Pd2Si (Pnma)

Pd2Si was derived from Ni2Si (Pnma) by replacing Ni by Pd.

Method
VASP relaxed the cell in PBEsol, with PBE PAW potentials (Si, Pd), a 450 eV cutoff, Gaussian smearing of 0.1 eV. A copy was also relaxed with the machine-learned potential SevenNet-0.

Computing times, on virtual CPUs of a shared server
Method | k-points | One run
PBEsol (VASP) | 6×8×4 | 3.9 min on 1 CPU
r2SCAN+rVV10 (VASP) | 6×8×4 | 5.7 min on 8 CPUs
SevenNet-0 | n/a | under 1 s on 1 CPU
One run is the wall time to compute the 12-atom cell from scratch, at fixed geometry with those k-points, plus any analysis of its bands, orbitals and charges, which differs between methods.

The cell's proportions changed by 28% as it relaxed. The density of states is a broadened average over interpolated bands, and can be 20% or more from the value at the Fermi level itself. PBEsol: This metal's shear constants change too much with the k-mesh or smearing to give.

Structure
data_Pd2Si
_symmetry_space_group_name_H-M 'Pnma'
_symmetry_Int_Tables_number 62
_cell_length_a 6.228
_cell_length_b 3.692
_cell_length_c 7.289
_cell_angle_alpha 90
_cell_angle_beta 90
_cell_angle_gamma 90
loop_
_atom_site_label
_atom_site_fract_x
_atom_site_fract_y
_atom_site_fract_z
Si1 0.2493 0.25 0.6247
Pd1 0.4693 0.25 0.3398
Pd2 0.1407 0.75 0.4306

Stability
At 0 K, PBEsol finds no imaginary vibration at the zone centre.

Properties
Property | PBEsol | SevenNet-0
Formation energy (eV/atom) | −0.752 | −0.684
Volume per atom (Å³) | 13.97 | 14.56
Bulk modulus (GPa) | 199 | 168
Density of states within 0.4 eV of E_F (states/eV per atom) | 0.20 | n/a
Highest phonon at Γ (cm⁻¹) | 427 | 343

It has no band gap in PBEsol.